Computed properties of NaLiCO3 (P63/mmc)

This crystal was built from Na2CO3 (P63/mmc) by replacing 50% of the Na by Li in an ordered pattern.

The geometry is from HSE06 (our DFT code, 420 eV cutoff) under symmetry constraints. Single-point runs followed with G0W0@HSE06 (VASP). Values from r2SCAN (our DFT code) follow a separate relaxation.

Computing times, on virtual CPUs of a shared Intel Xeon server
Method | k-points | One run
HSE06 (our DFT code) | 5×5×4 | 3.3 min on 2 CPUs
HSE06 (VASP) | 3×3×3 | not given
r2SCAN (our DFT code) | 5×5×4 | 44 s on 1 CPU
mBJ (VASP) | 5×5×4 | not given
mTASK (VASP) | 5×5×4 | not given
DD-r2SCANH (VASP) | 3×3×2 | not given
G0W0@HSE06 (VASP) | 3×3×2 | not given
evGW0@PBEsol (VASP) | 3×3×2 | not given
G0W0+BSE (VASP) | 7×7×5 | not given
One run is the wall time to compute the 12-atom cell from scratch, at fixed geometry with those k-points, plus any analysis of its bands, orbitals and charges, which differs between methods. One run of DD-r2SCANH (VASP) leaves out the run for its permittivity. Semilocal runs correct the energies, forces and stresses of HSE06 (VASP) for a coarse k-mesh, and a single run's time leaves them out. The time of a method with +BSE in its name includes its semilocal bands and screening, but not the run whose gap it borrows.

A machine-learned potential finds that this structure, once disturbed, distorts and gains at least 143 meV per atom. The G0W0@HSE06 gap is rough, as its basis and k-mesh aren't fully converged. The formation energy's elemental references include diamond-cubic C.

Property | Method and value
Band gap (eV) | HSE06 gives 4.78, G0W0@HSE06 gives 6.20, r2SCAN gives 3.77
Formation energy (eV/atom) | HSE06 gives −1.726, r2SCAN gives −1.802
Volume per atom (Å³) | HSE06 gives 11.99, r2SCAN gives 11.77
Harmonic-mean electron mass (m_e) | r2SCAN gives 0.728

In HSE06 the gap is direct; the valence edge is mainly O p; the conduction edge is mainly O s and Li s. The self-consistent evGW0@PBEsol in the program VASP gives a band gap of 5.98 eV. Excitons were added by the Bethe-Salpeter equation (G0W0+BSE, in VASP), on PBEsol bands moved rigidly to the gap of G0W0@HSE06. In tests, such excitons' binding energies lay up to 35% above those of published calculations. The ions are held still. In a polar crystal their screening weakens the real binding, at times severalfold if it is well under 1 eV. The equation's k-mesh and limited bands can put its refractive index 5% off, or 10% near the absorption edge. Too narrow a borrowed gap puts the excitons too low by as much, and an index too high. In G0W0+BSE, the lowest direct exciton's binding energy is 1.65 eV and the mean refractive index at 589 nm is 1.54. The binding energy counts from the smallest direct gap, and that exciton is dark or weak.

At 0 K, PBEsol in our DFT code finds it unstable, with imaginary vibration at the zone centre (down to 241i cm⁻¹).

The crystal is hexagonal (P63/mmc). Its primitive cell in extended XYZ format, in Å:
12
Lattice="-2.5309 -4.3837 0 5.0618 0 0 0 0 6.4825" pbc="T T T"
C 0 -2.922 1.621
C 2.531 -1.461 4.862
O 1.106 -3.561 1.621
O 1.425 -0.823 4.862
O 3.636 -0.823 4.862
O 0 -1.646 1.621
O -1.106 -3.561 1.621
O 2.531 -2.738 4.862
Li 2.531 -1.461 1.621
Li 0 -2.922 4.862
Na 0 0 3.241
Na 0 0 0